Relaxed structures: Cu5In4Sn

In Cu5In4Sn, every Cu atom was replaced by Ni or Ag. Each began in the structure of Cu5In4Sn, and the atoms and the lattice relaxed within its symmetry.

Cu5In4Sn (Cm), unstable to distortion according to a learned potential, relaxed in PBEsol (VASP):
{"group": "Cm", "cell": {"a": 18.065, "b": 3.058, "c": 6.368, "beta": 91.28}, "sites": [["Cu", "2a", 0.1468, 0, 0.8082], ["Cu", "2a", 0.2065, 0.5, 0.5474], ["Cu", "2a", 0.2833, 0, 0.7898], ["Cu", "2a", 0.2991, 0, 0.3867], ["Cu", "2a", 0.4668, 0, 0.3062], ["In", "2a", 0.0337, 0.5, 0.9326], ["In", "2a", 0.0842, 0, 0.4259], ["In", "2a", 0.2056, 0.5, 0.1153], ["In", "2a", 0.3726, 0.5, 0.0763], ["Sn", "2a", 0.4015, 0.5, 0.6115]]}

Ni5In4Sn (Cm), relaxed in PBEsol (VASP):
{"group": "Cm", "cell": {"a": 17.46, "b": 3.003, "c": 6.182, "beta": 90.26}, "sites": [["In", "2a", 0.0377, 0.5, 0.9556], ["In", "2a", 0.0799, 0, 0.4496], ["In", "2a", 0.2091, 0.5, 0.1111], ["In", "2a", 0.3793, 0.5, 0.0652], ["Ni", "2a", 0.1479, 0, 0.8167], ["Ni", "2a", 0.2066, 0.5, 0.5478], ["Ni", "2a", 0.2882, 0, 0.7874], ["Ni", "2a", 0.3005, 0, 0.3527], ["Ni", "2a", 0.4627, 0, 0.3249], ["Sn", "2a", 0.388, 0.5, 0.589]]}

Ag5In4Sn (Cm), relaxed in PBEsol (VASP):
{"group": "Cm", "cell": {"a": 19.169, "b": 3.061, "c": 7.1, "beta": 91.7}, "sites": [["Ag", "2a", 0.1404, 0, 0.8206], ["Ag", "2a", 0.2027, 0.5, 0.5287], ["Ag", "2a", 0.2876, 0, 0.7886], ["Ag", "2a", 0.313, 0, 0.3815], ["Ag", "2a", 0.4656, 0, 0.294], ["In", "2a", 0.0227, 0.5, 0.9284], ["In", "2a", 0.0805, 0, 0.4368], ["In", "2a", 0.2038, 0.5, 0.125], ["In", "2a", 0.3691, 0.5, 0.0641], ["Sn", "2a", 0.4146, 0.5, 0.6324]]}

Ni5In4Sn (Cm), held on the lattice of Cu5In4Sn, relaxed in r2SCAN (VASP):
{"group": "Cm", "cell": {"a": 18.247, "b": 3.071, "c": 6.419, "beta": 91.19}, "sites": [["In", "2a", 0.0453, 0.5, 0.9797], ["In", "2a", 0.0775, 0, 0.4656], ["In", "2a", 0.2136, 0.5, 0.1006], ["In", "2a", 0.3794, 0.5, 0.0628], ["Ni", "2a", 0.1498, 0, 0.8172], ["Ni", "2a", 0.2068, 0.5, 0.55], ["Ni", "2a", 0.2885, 0, 0.7773], ["Ni", "2a", 0.2959, 0, 0.3496], ["Ni", "2a", 0.4616, 0, 0.3235], ["Sn", "2a", 0.3818, 0.5, 0.5736]]}

Ni5In4Sn (Cm), held on the lattice of Cu5In4Sn, relaxed in PBEsol (VASP):
{"group": "Cm", "cell": {"a": 18.068, "b": 3.057, "c": 6.368, "beta": 91.29}, "sites": [["In", "2a", 0.0429, 0.5, 0.9709], ["In", "2a", 0.0783, 0, 0.4599], ["In", "2a", 0.2117, 0.5, 0.1067], ["In", "2a", 0.3783, 0.5, 0.0642], ["Ni", "2a", 0.1501, 0, 0.8166], ["Ni", "2a", 0.2068, 0.5, 0.5485], ["Ni", "2a", 0.2886, 0, 0.7782], ["Ni", "2a", 0.2977, 0, 0.3521], ["Ni", "2a", 0.4613, 0, 0.3232], ["Sn", "2a", 0.3844, 0.5, 0.5797]]}
